Crystal record: Mg2YSnN (P4/mmm)

The starting structure is a calculated one from the Alexandria database (agm001660100).

Method
Structure relaxed by PBEsol in a DFT program. Relaxed separately: the machine-learned potential PET-OMat-S.

Computing times, on virtual CPUs of a shared AMD EPYC server
Method | k-points | One run
PBEsol | 8×8×8 | 25 s on 1 CPU
r2SCAN | 8×8×8 | 21 s on 1 CPU
HSE06 | 7×7×7 | 37 s on 2 CPUs
PET-OMat-S | n/a | under 1 s on 1 CPU
One run is the wall time to compute the 5-atom cell from scratch, at fixed geometry with those k-points, plus any analysis of its bands, orbitals and charges, which differs between methods.

The plasma energy is the unscreened one, from the bands' slopes on the Fermi surface, which was sampled on a fine grid of its own, and not on the k-mesh. It is not the plasmon's energy, which is shifted by transitions between bands. Among metals that have been measured, Drude fits to optical data mostly come within 10% of such values for simple and noble metals. They are up to about 40% lower for transition metals and their compounds, and lower still for strongly correlated ones. The mean over directions is a root mean square, and can be far from the value in any one direction: here the values in the basal plane and along c differ by a factor of up to 1.8. The product ρλ of resistivity and mean free path follows from the Fermi surface alone, which was sampled on a fine grid of its own, and not on the k-mesh. It assumes one mean free path λ for all electrons, and gives neither ρ nor λ by itself. The smaller it is, the less resistivity a thin film's or wire's surfaces add. As a guide to real films it is rough: among metals that have been measured, fits to resistivity against thickness match it for some, and are larger for most, at times tenfold. The mean over directions is a harmonic one, and can be far from the value in any one direction: here the values in the basal plane and along c differ by a factor of up to 2.2.

Structure
Tetragonal, P4/mmm (No. 123), with a = 4.391 Å, c = 4.714 Å
N 1b (0, 0, 1/2)
Mg 2e (0, 1/2, 1/2)
Y 1a (0, 0, 0)
Sn 1c (1/2, 1/2, 0)

Stability
At 0 K, PBEsol finds no imaginary vibration in a supercell of 135 atoms.

Properties
Formation energy (eV/atom): PBEsol gives −0.856, PET-OMat-S gives −0.778
Volume per atom (Å³): PBEsol gives 18.18, PET-OMat-S gives 18.78
Drude plasma energy (mean over directions), in eV: PBEsol gives 1.64
Resistivity times mean free path, ρλ (mean over directions), in 10⁻¹⁶ Ω m²: PBEsol gives 105.6

It has no band gap in PBEsol, and the states at the Fermi level are mainly Sn p and Y d. It has none in HSE06 either.